Computed properties of Ti3SiGe (Cmcm)

Ti3SiGe was built from Ti3SiC (Cmcm) by replacing C by Ge.

The DFT code relaxed the cell in r2SCAN, with the DFT code's soft PAW datasets, plane waves to 500 eV, Gaussian smearing of 0.1 eV. A copy was also relaxed with the hybrid HSE06 and PBEsol.

Computing times, on virtual CPUs of a shared AMD EPYC server
Method | k-points | One run
r2SCAN | 11×11×4 | 1.8 min on 1 CPU
PBEsol | 11×11×4 | 63 s on 1 CPU
r2SCAN+SOC | 11×11×4 | 2.5 min on 2 CPUs
HSE06 | 10×10×4 | 90 s on 8 CPUs
One run is the wall time to compute the 10-atom cell from scratch, at fixed geometry with those k-points, plus any analysis of its bands, orbitals and charges, which differs between methods.

The cell's proportions changed by 46% as it relaxed. A machine-learned potential finds that this structure, once disturbed, distorts and gains at least 38 meV per atom. r2SCAN: This metal's shear constants change too much with the k-mesh or smearing to give. HSE06 tends to make a metal's bands too wide and its moments too large, so a GGA is often nearer to measurement. The density of states is a broadened average over interpolated bands, and can be 20% or more from the value at the Fermi level itself.

Formation energy (eV/atom): r2SCAN gives −0.455, HSE06 gives −0.456, PBEsol gives −0.486
Volume per atom (Å³): r2SCAN gives 16.62, HSE06 gives 16.32, PBEsol gives 16.20
Bulk modulus (GPa): r2SCAN gives 107, HSE06 gives 137, PBEsol gives 132
Density of states at E_F (states/eV per atom): r2SCAN gives 0.79, HSE06 gives 0.54, PBEsol gives 0.80

It has no band gap in r2SCAN, and the states at the Fermi level are mainly Ti d. It has none in HSE06 either. The machine-learned potential SevenNet-l3i5 has no result, as it relaxes the crystal to another structure.

At 0 K, PBEsol finds no imaginary vibration at the zone centre.

The crystal is orthorhombic (Cmcm). Its primitive cell in fractional coordinates:
a, b, c = 5.117, 5.117, 8.696 Å; α, β, γ = 90°, 90°, 133.1°
Ge 0 0 0
Ge 0 0 0.5
Si 0.2148 0.7852 0.25
Si 0.7852 0.2148 0.75
Ti 0.8904 0.1096 0.25
Ti 0.1096 0.8904 0.75
Ti 0.6557 0.3443 0.0522
Ti 0.3443 0.6557 0.9478
Ti 0.3443 0.6557 0.5522
Ti 0.6557 0.3443 0.4478